Relaxed structures: TiNiSi

Films of TiNiSi with (001) faces were cut to different thicknesses. Each has the bulk's composition, and bare surfaces. The in-plane lattice was held at the bulk's, and all atoms relaxed.

The (001) surface of TiNiSi (Pnma), 3.5 Å film, relaxed in PBEsol:
6
Lattice="6.0911 0 0 0 3.6264 0 0 0 15.516" pbc="T T F"
Si 1.299 2.72 6.7
Ti 3.232 0.907 6.799
Ni 5.238 2.72 7.65
Ni 0.853 0.907 7.866
Ti 2.859 2.72 8.717
Si 4.792 0.907 8.816

The (001) surface of TiNiSi (Pnma), 7.0 Å film, relaxed in PBEsol:
12
Lattice="6.0911 0 0 0 3.6264 0 0 0 18.9917" pbc="T T F"
Ti 3.179 0.907 6.673
Si 1.318 2.72 6.789
Ni 5.209 2.72 7.433
Ni 0.904 0.907 8.139
Si 4.74 0.907 8.682
Ti 2.923 2.72 8.913
Ti 5.968 2.72 10.079
Si 1.695 0.907 10.309
Ni 3.949 0.907 10.852
Ni 2.163 2.72 11.558
Si 4.364 2.72 12.202
Ti 0.133 0.907 12.319

The (001) surface of TiNiSi (Pnma), 10.4 Å film, relaxed in PBEsol:
18
Lattice="6.0911 0 0 0 3.6264 0 0 0 22.4673" pbc="T T F"
Ti 3.171 0.907 6.647
Si 1.335 2.72 6.794
Ni 5.203 2.72 7.422
Ni 0.893 0.907 8.149
Si 4.709 0.907 8.656
Ti 2.883 2.72 8.965
Ti 5.975 2.72 10.012
Si 1.635 0.907 10.366
Ni 3.902 0.907 10.822
Ni 2.189 2.72 11.645
Si 4.456 2.72 12.101
Ti 0.116 0.907 12.455
Ti 3.208 0.907 13.503
Si 1.382 2.72 13.811
Ni 5.198 2.72 14.319
Ni 0.888 0.907 15.045
Si 4.756 0.907 15.674
Ti 2.92 2.72 15.82

The (001) surface of TiNiSi (Pnma), 13.9 Å film, relaxed in PBEsol:
24
Lattice="6.0911 0 0 0 3.6264 0 0 0 25.943" pbc="T T F"
Ti 3.174 0.907 6.643
Si 1.347 2.72 6.795
Ni 5.212 2.72 7.423
Ni 0.895 0.907 8.153
Si 4.709 0.907 8.652
Ti 2.888 2.72 8.971
Ti 5.978 2.72 10.002
Si 1.634 0.907 10.369
Ni 3.907 0.907 10.819
Ni 2.191 2.72 11.644
Si 4.467 2.72 12.088
Ti 0.143 0.907 12.48
Ti 3.189 0.907 13.463
Si 1.421 2.72 13.855
Ni 5.237 2.72 14.299
Ni 0.862 0.907 15.124
Si 4.68 0.907 15.574
Ti 2.933 2.72 15.941
Ti 5.934 2.72 16.972
Si 1.663 0.907 17.291
Ni 3.941 0.907 17.79
Ni 2.166 2.72 18.52
Si 4.393 2.72 19.148
Ti 0.129 0.907 19.3
